Relaxed structures from a DFT study of H on O's site in SnO2 (P42/mnm)

They can include metastable forms and reference structures, such as a clean host or a free molecule. Learned potentials proposed many of the starting structures, and made any amorphous part.

A periodic cell (HO47Sn24, charge +1), relaxed in r2SCAN:
72
Lattice="9.5187 0 0 0 9.5187 0 0 0 9.6027" pbc="T T T"
O 3.798 0.911 1.577
O 8.643 0.959 1.574
Sn 2.419 2.42 1.642
Sn 7.136 2.386 1.596
O 0.913 3.8 1.578
O 5.663 3.825 1.597
O 3.825 5.661 1.597
O 8.594 5.678 1.602
Sn 2.388 7.135 1.595
Sn 7.122 7.122 1.607
O 0.966 8.648 1.573
O 5.681 8.596 1.603
Sn 0.008 0.005 3.196
O 6.216 1.447 3.188
O 1.468 1.46 3.186
O 3.316 3.315 3.218
O 8.063 3.295 3.197
Sn 4.773 4.771 3.207
Sn 9.515 4.753 3.199
O 1.445 6.22 3.187
O 6.221 6.221 3.21
O 3.297 8.06 3.197
O 8.073 8.07 3.181
Sn 4.753 9.514 3.2
O 3.833 0.925 4.8
O 8.606 0.928 4.798
Sn 2.379 2.377 4.799
Sn 7.134 2.372 4.798
O 0.927 3.833 4.798
O 5.688 3.834 4.8
O 3.834 5.685 4.799
O 8.599 5.685 4.799
Sn 2.373 7.133 4.798
Sn 7.159 7.157 4.799
O 0.93 8.606 4.799
O 5.688 8.598 4.799
Sn 0.006 0.006 6.401
O 6.22 1.445 6.41
O 1.459 1.468 6.412
O 3.317 3.313 6.381
O 8.063 3.294 6.401
Sn 4.772 4.772 6.392
Sn 9.515 4.752 6.397
O 1.447 6.216 6.41
O 6.222 6.222 6.388
O 3.298 8.06 6.4
O 8.073 8.07 6.417
Sn 4.754 9.513 6.398
O 3.8 0.911 8.019
O 8.645 0.961 8.025
Sn 2.419 2.417 7.956
Sn 7.135 2.387 8.002
O 0.915 3.8 8.02
O 5.664 3.826 8.001
O 3.824 5.66 8.002
O 8.595 5.678 7.995
Sn 2.387 7.135 8.002
Sn 7.123 7.122 7.992
O 0.963 8.645 8.023
O 5.681 8.595 7.995
O 6.223 1.445 9.6
H 1.473 1.473 9.596
O 3.278 3.273 9.6
O 8.056 3.309 9.6
Sn 4.761 4.76 9.6
Sn 9.505 4.772 9.6
O 1.445 6.224 9.6
O 6.211 6.21 9.601
O 8.04 8.035 9.601
O 3.314 8.052 9.599
Sn 4.773 9.504 9.6
Sn 9.458 9.456 9.6

A periodic cell (HO95Sn48, charge +1), relaxed in r2SCAN:
144
Lattice="-9.5187 -9.5187 0 9.5187 -9.5187 0 0 -9.5187 9.6027" pbc="T T T"
O -1.452 -15.726 0
Sn -4.756 -14.275 0
Sn -0.009 -14.263 0
O -3.3 -12.818 0
O 1.46 -12.835 0
O -6.205 -10.972 0
O -1.455 -10.974 0
O 3.308 -10.982 0
Sn -4.744 -9.528 0
Sn 0.002 -9.518 0
Sn 4.759 -9.52 0
O -3.316 -8.058 0
O 1.456 -8.063 0
O 6.233 -8.076 0
H -8.05 -8.049 0
O -6.244 -6.245 0
O -1.463 -6.211 0
O 3.309 -6.21 0
Sn -4.759 -4.76 0
Sn -0.002 -4.759 0
O -3.312 -3.312 0
O 1.443 -3.285 0
O -1.478 -1.478 0
Sn -0.061 -0.061 0
O -0.874 -18.076 1.574
Sn -2.381 -16.646 1.597
Sn 2.416 -16.622 1.65
O -3.831 -15.197 1.599
O 0.916 -15.243 1.582
O -5.679 -13.351 1.6
O -0.917 -13.357 1.606
O 3.823 -13.373 1.6
Sn -7.128 -11.9 1.598
Sn -2.377 -11.896 1.602
Sn 2.379 -11.899 1.6
Sn 7.122 -11.915 1.607
O -8.556 -10.391 1.574
O -3.838 -10.436 1.606
O 0.924 -10.446 1.6
O 5.686 -10.448 1.598
O -5.724 -8.604 1.582
O -0.927 -8.595 1.6
O 3.839 -8.593 1.599
Sn -2.38 -7.14 1.601
Sn 2.383 -7.136 1.594
O -3.853 -5.695 1.6
O 0.926 -5.68 1.599
O -0.93 -3.833 1.598
O -1.447 -20.485 3.184
Sn 0.006 -19.032 3.201
O -3.289 -17.592 3.192
O 1.462 -17.574 3.197
O -6.21 -15.73 3.193
O -1.448 -15.739 3.2
O 3.314 -15.724 3.226
Sn -4.755 -14.273 3.199
Sn 0 -14.284 3.206
Sn 4.769 -14.269 3.209
O -8.073 -12.807 3.192
O -3.299 -12.818 3.202
O 1.458 -12.835 3.198
O 6.217 -12.821 3.211
O -6.22 -10.967 3.2
O -1.45 -10.97 3.199
O 3.306 -10.979 3.201
Sn -4.765 -9.518 3.206
Sn 0.002 -9.517 3.198
Sn 4.762 -9.521 3.197
O -3.317 -8.061 3.198
O 1.456 -8.063 3.193
O -1.46 -6.213 3.201
Sn -0.002 -4.757 3.197
O -0.922 -22.869 4.8
Sn -2.368 -21.406 4.803
O -3.831 -19.959 4.799
O 0.928 -19.956 4.798
O -0.919 -18.109 4.798
O 3.833 -18.111 4.805
Sn -2.382 -16.66 4.801
Sn 2.381 -16.657 4.823
O -3.832 -15.202 4.798
O 0.927 -15.204 4.805
O 5.687 -15.202 4.805
O -5.683 -13.351 4.798
O -0.922 -13.35 4.803
O 3.836 -13.351 4.805
Sn -7.141 -11.901 4.801
Sn -2.369 -11.887 4.8
Sn 2.378 -11.901 4.801
O -3.831 -10.44 4.803
O 0.929 -10.438 4.805
O -0.919 -8.591 4.805
O 3.834 -8.592 4.798
Sn -2.382 -7.141 4.801
Sn 2.381 -7.138 4.78
O 0.927 -5.684 4.797
Sn 0 -23.802 6.397
O 1.458 -22.354 6.404
O -1.451 -20.488 6.404
O 3.306 -20.497 6.402
Sn -4.765 -19.038 6.397
Sn 0.002 -19.035 6.404
Sn 4.762 -19.04 6.405
O -3.317 -17.579 6.405
O 1.456 -17.582 6.41
O 6.229 -17.591 6.41
O -6.205 -15.724 6.377
O -1.46 -15.732 6.402
O 3.308 -15.729 6.41
O 8.071 -15.739 6.403
Sn -4.751 -14.27 6.394
Sn -0.002 -14.276 6.406
Sn 4.764 -14.274 6.404
O -3.302 -12.821 6.392
O 1.446 -12.808 6.41
O 6.22 -12.817 6.401
O -1.447 -10.966 6.418
O 3.299 -10.967 6.403
Sn 0.006 -9.513 6.401
O 1.462 -8.055 6.405
O 0.917 -24.76 8.021
O -0.918 -22.876 7.996
O 3.823 -22.891 8.003
Sn -2.377 -21.415 8.001
Sn 2.379 -21.417 8.002
O -3.838 -19.954 7.996
O 0.924 -19.965 8.003
O 5.686 -19.967 8.004
O -5.725 -18.122 8.021
O -0.927 -18.114 8.003
O 3.839 -18.112 8.004
O 8.643 -18.078 8.028
Sn -2.38 -16.659 8.002
Sn 2.383 -16.655 8.008
Sn -7.104 -16.622 7.954
Sn 7.137 -16.647 8.005
O -3.853 -15.214 8.003
O 0.926 -15.198 8.004
O 5.687 -15.197 8.003
O -0.93 -13.352 8.005
O 3.84 -13.351 8.003
Sn -2.397 -11.916 7.995
Sn 2.391 -11.9 8.005
O 0.962 -10.393 8.028

A periodic cell (HO47Sn24, charge +1), relaxed in HSE06:
72
Lattice="9.5187 0 0 0 9.5187 0 0 0 9.6027" pbc="T T T"
O 3.8 0.914 1.58
O 8.641 0.948 1.57
Sn 7.137 2.386 1.596
O 0.917 3.801 1.581
O 5.664 3.829 1.596
O 3.829 5.662 1.596
O 8.596 5.674 1.601
Sn 2.388 7.136 1.595
Sn 7.121 7.12 1.609
O 0.954 8.644 1.569
O 5.677 8.597 1.601
Sn 2.428 2.426 1.651
Sn 0.008 0.006 3.197
O 1.469 1.465 3.186
O 6.218 1.451 3.188
O 3.317 3.316 3.222
O 8.062 3.295 3.196
Sn 4.774 4.772 3.205
Sn 9.515 4.755 3.2
O 1.449 6.221 3.188
O 6.223 6.223 3.209
O 3.297 8.059 3.196
O 8.072 8.069 3.181
Sn 4.755 9.514 3.2
O 3.836 0.923 4.799
O 8.607 0.927 4.798
Sn 2.38 2.379 4.799
Sn 7.135 2.374 4.799
O 0.926 3.835 4.798
O 5.688 3.838 4.799
O 3.839 5.685 4.798
O 8.601 5.685 4.799
Sn 2.375 7.134 4.799
Sn 7.158 7.157 4.799
O 0.929 8.607 4.799
O 5.687 8.601 4.798
Sn 0.007 0.007 6.4
O 6.221 1.448 6.41
O 1.465 1.469 6.412
O 3.318 3.314 6.376
O 8.062 3.294 6.401
Sn 4.773 4.772 6.393
Sn 9.516 4.753 6.397
O 1.45 6.218 6.409
O 6.222 6.222 6.388
O 3.297 8.059 6.401
O 8.072 8.069 6.417
Sn 4.756 9.513 6.397
Sn 2.427 2.425 7.948
O 3.802 0.913 8.017
O 8.643 0.95 8.028
Sn 7.137 2.386 8.002
O 0.917 3.801 8.018
O 5.665 3.829 8.002
O 3.828 5.661 8.002
O 8.597 5.674 7.997
Sn 2.387 7.135 8.002
Sn 7.121 7.119 7.988
O 0.951 8.642 8.027
O 5.677 8.596 7.998
O 6.223 1.447 9.6
H 1.474 1.475 9.599
O 3.273 3.27 9.6
O 8.054 3.308 9.6
Sn 4.761 4.76 9.6
Sn 9.508 4.767 9.6
O 1.447 6.224 9.6
O 6.211 6.211 9.6
O 8.029 8.025 9.6
O 3.311 8.051 9.6
Sn 9.439 9.438 9.6
Sn 4.768 9.507 9.6

A periodic cell (HO47Sn24, net moment 1 μB), relaxed in HSE06:
72
Lattice="9.5187 0 0 0 9.5187 0 0 0 9.6027" pbc="T T T"
O 3.8 0.917 1.58
O 8.645 0.954 1.567
Sn 2.424 2.422 1.647
Sn 7.138 2.386 1.595
O 0.915 3.794 1.577
O 5.665 3.826 1.593
O 3.827 5.663 1.595
O 8.594 5.677 1.601
Sn 2.388 7.137 1.595
Sn 7.12 7.12 1.608
O 0.956 8.644 1.565
O 5.678 8.596 1.599
Sn 0.008 0.007 3.196
O 6.219 1.446 3.186
O 1.467 1.463 3.186
O 3.317 3.316 3.219
O 8.061 3.296 3.196
Sn 4.774 4.772 3.205
Sn 9.515 4.754 3.2
O 1.448 6.22 3.185
O 6.221 6.221 3.209
O 3.299 8.061 3.195
O 8.073 8.072 3.179
Sn 4.755 9.514 3.199
O 3.835 0.926 4.8
O 8.606 0.928 4.8
Sn 2.38 2.379 4.799
Sn 7.135 2.373 4.799
O 0.928 3.835 4.798
O 5.687 3.833 4.798
O 3.834 5.684 4.8
O 8.6 5.687 4.8
Sn 2.374 7.134 4.799
Sn 7.159 7.157 4.799
O 0.93 8.605 4.798
O 5.69 8.6 4.797
Sn 0.008 0.007 6.401
O 6.221 1.447 6.412
O 1.463 1.466 6.412
O 3.319 3.315 6.379
O 8.063 3.297 6.402
Sn 4.773 4.772 6.393
Sn 9.516 4.753 6.398
O 1.447 6.218 6.412
O 6.221 6.22 6.388
O 3.298 8.059 6.402
O 8.075 8.071 6.418
Sn 4.756 9.513 6.398
O 3.795 0.913 8.021
O 8.644 0.953 8.032
Sn 2.422 2.422 7.951
Sn 7.138 2.387 8.003
O 0.92 3.8 8.018
O 5.666 3.827 8.002
O 3.826 5.662 8.005
O 8.596 5.676 7.999
Sn 2.387 7.136 8.003
Sn 7.121 7.119 7.989
O 0.956 8.644 8.03
O 5.679 8.594 7.997
O 6.224 1.445 9.599
H 1.475 1.474 9.598
O 3.273 3.271 9.6
O 8.053 3.312 9.6
Sn 4.76 4.758 9.6
Sn 9.508 4.768 9.6
O 1.445 6.224 9.601
O 6.209 6.209 9.6
O 8.032 8.029 9.6
O 3.314 8.051 9.6
Sn 9.443 9.442 9.6
Sn 4.769 9.507 9.6

A periodic cell (HO47Sn24, charge +1), relaxed in DD-RSH-CAM:
72
Lattice="9.5187 0 0 0 9.5187 0 0 0 9.6027" pbc="T T T"
O 3.81 0.92 1.585
O 8.63 0.932 1.569
Sn 7.137 2.385 1.596
O 0.923 3.81 1.586
O 5.664 3.834 1.597
O 3.834 5.662 1.597
O 8.598 5.67 1.599
Sn 2.387 7.136 1.595
Sn 7.117 7.115 1.61
O 0.936 8.632 1.569
O 5.672 8.598 1.599
Sn 2.434 2.433 1.651
Sn 0.009 0.007 3.195
O 1.474 1.471 3.183
O 6.221 1.455 3.19
O 3.317 3.315 3.225
O 8.061 3.293 3.195
Sn 4.776 4.774 3.207
Sn 9.515 4.758 3.2
O 1.454 6.222 3.19
O 6.225 6.224 3.21
O 3.295 8.059 3.195
O 8.068 8.065 3.181
Sn 4.758 9.514 3.201
O 3.838 0.921 4.799
O 8.611 0.923 4.798
Sn 2.377 2.376 4.799
Sn 7.138 2.376 4.799
O 0.923 3.838 4.798
O 5.688 3.843 4.799
O 3.844 5.686 4.798
O 8.603 5.684 4.799
Sn 2.377 7.137 4.799
Sn 7.159 7.158 4.799
O 0.925 8.61 4.799
O 5.686 8.602 4.799
Sn 0.008 0.007 6.402
O 1.471 1.473 6.414
O 6.223 1.454 6.408
O 3.316 3.314 6.373
O 8.062 3.292 6.402
Sn 4.775 4.774 6.39
Sn 9.515 4.757 6.397
O 1.456 6.221 6.407
O 6.225 6.224 6.388
O 3.295 8.059 6.403
O 8.067 8.065 6.417
Sn 4.759 9.513 6.397
Sn 2.433 2.431 7.948
O 3.811 0.92 8.012
O 8.632 0.934 8.028
Sn 7.137 2.386 8.002
O 0.923 3.809 8.013
O 5.665 3.834 8.001
O 3.834 5.662 8
O 8.598 5.67 7.998
Sn 2.387 7.136 8.002
Sn 7.117 7.115 7.987
O 0.935 8.63 8.028
O 5.672 8.598 7.999
H 1.48 1.479 9.599
O 6.223 1.452 9.6
O 3.275 3.273 9.6
O 8.054 3.303 9.6
Sn 4.765 4.764 9.6
Sn 9.512 4.763 9.6
O 1.452 6.223 9.6
O 6.212 6.212 9.6
O 8.018 8.015 9.6
O 3.306 8.051 9.6
Sn 9.422 9.421 9.6
Sn 4.764 9.511 9.6

A periodic cell (HO47Sn24, net moment 1 μB), relaxed in DD-RSH-CAM:
72
Lattice="9.5187 0 0 0 9.5187 0 0 0 9.6027" pbc="T T T"
O 3.809 0.924 1.585
O 8.633 0.937 1.567
Sn 2.432 2.43 1.647
Sn 7.138 2.386 1.595
O 0.922 3.804 1.582
O 5.665 3.831 1.594
O 3.833 5.663 1.597
O 8.596 5.672 1.6
Sn 2.388 7.136 1.595
Sn 7.116 7.115 1.609
O 0.938 8.631 1.564
O 5.673 8.597 1.597
Sn 0.009 0.007 3.195
O 1.472 1.468 3.182
O 6.221 1.452 3.188
O 3.317 3.315 3.222
O 8.062 3.294 3.195
Sn 4.775 4.773 3.207
Sn 9.515 4.757 3.2
O 1.454 6.222 3.188
O 6.223 6.222 3.21
O 3.296 8.062 3.194
O 8.069 8.069 3.179
Sn 4.758 9.514 3.2
O 3.837 0.924 4.8
O 8.61 0.925 4.8
Sn 2.377 2.376 4.799
Sn 7.138 2.375 4.799
O 0.926 3.836 4.798
O 5.688 3.839 4.798
O 3.84 5.686 4.8
O 8.602 5.686 4.8
Sn 2.376 7.136 4.799
Sn 7.16 7.158 4.799
O 0.927 8.609 4.798
O 5.688 8.601 4.798
Sn 0.009 0.007 6.403
O 1.469 1.471 6.416
O 6.222 1.453 6.41
O 3.317 3.314 6.376
O 8.064 3.294 6.404
Sn 4.774 4.773 6.391
Sn 9.516 4.757 6.398
O 1.452 6.22 6.41
O 6.223 6.222 6.387
O 3.296 8.06 6.403
O 8.071 8.068 6.418
Sn 4.759 9.513 6.397
O 3.804 0.92 8.015
O 8.632 0.936 8.033
Sn 2.43 2.43 7.951
Sn 7.138 2.386 8.003
O 0.926 3.808 8.013
O 5.665 3.832 8.001
O 3.832 5.663 8.003
O 8.598 5.671 8
Sn 2.387 7.136 8.003
Sn 7.117 7.115 7.988
O 0.939 8.632 8.031
O 5.674 8.595 7.998
O 6.223 1.449 9.6
H 1.48 1.479 9.598
O 3.276 3.274 9.6
O 8.055 3.306 9.6
Sn 4.764 4.763 9.6
Sn 9.512 4.763 9.601
O 1.45 6.222 9.601
O 6.21 6.21 9.6
O 8.02 8.018 9.6
O 3.308 8.052 9.601
Sn 9.425 9.423 9.6
Sn 4.764 9.511 9.599
